Crystal record: BaMgSe2 (Pmmn)

This crystal was modelled from BaMgS2 (Pmmn) by replacing S by Se.

How was it computed?
We optimised the atoms and lattice with plane-wave HSE06 in our DFT code, keeping the symmetry. For comparison we relaxed it with r2SCAN (our DFT code), r2SCAN+SOC (our DFT code) and the machine-learned potential PET-MAD-S 1.6.

Computing times, on virtual CPUs of a shared AMD EPYC server
Method | k-points | One run
HSE06 (our DFT code) | 6×5×3 | 66 s on 4 CPUs
r2SCAN (our DFT code) | 6×5×3 | 65 s on 1 CPU
r2SCAN+SOC (our DFT code) | 6×5×3 | 70 s on 2 CPUs
DD-r2SCANH (VASP) | 3×3×2 | not given
PET-MAD-S 1.6 | n/a | under 1 s on 1 CPU
One run is the wall time to compute the 8-atom cell from scratch, at fixed geometry with those k-points, plus any analysis of its bands, orbitals and charges, which differs between methods. One run of DD-r2SCANH (VASP) leaves out the run for its permittivity.

Where are the atoms?
The crystal is orthorhombic (Pmmn). Its primitive cell in JSON:
{"lattice_angstrom": [[4.3815, 0.0, 0.0], [0.0, 5.295, 0.0], [0.0, 0.0, 9.9369]], "species": ["Mg", "Mg", "Se", "Se", "Se", "Se", "Ba", "Ba"], "fractional": [[0.0, 0.0, 0.5889], [0.5, 0.5, 0.4111], [0.0, 0.0, 0.8496], [0.5, 0.5, 0.1504], [0.0, 0.5, 0.5643], [0.5, 0.0, 0.4357], [0.0, 0.0, 0.173], [0.5, 0.5, 0.827]]}

Ba has 7 Se at 3.21 to 3.44 Å; Mg has 5 Se at 2.59 to 2.67 Å.

What does the calculation predict?
Property | HSE06 | r2SCAN | r2SCAN+SOC | PET-MAD-S 1.6
Band gap (eV) | 2.86 | 2.43 | 2.37 | n/a
Formation energy (eV/atom) | −1.825 | −1.903 | −1.902 | −1.930
Volume per atom (Å³) | 28.82 | 28.92 | 28.92 | 28.88
Bulk modulus (GPa) | n/a | n/a | n/a | 43
Harmonic-mean electron mass (m_e) | n/a | 0.489 | 0.489 | n/a
Harmonic-mean hole mass (m_e) | n/a | 0.52 | 0.52 | n/a
Shear modulus (GPa) | n/a | n/a | n/a | 23

What is known of its stability?
At 0 K, HSE06 finds no imaginary vibration at the zone centre.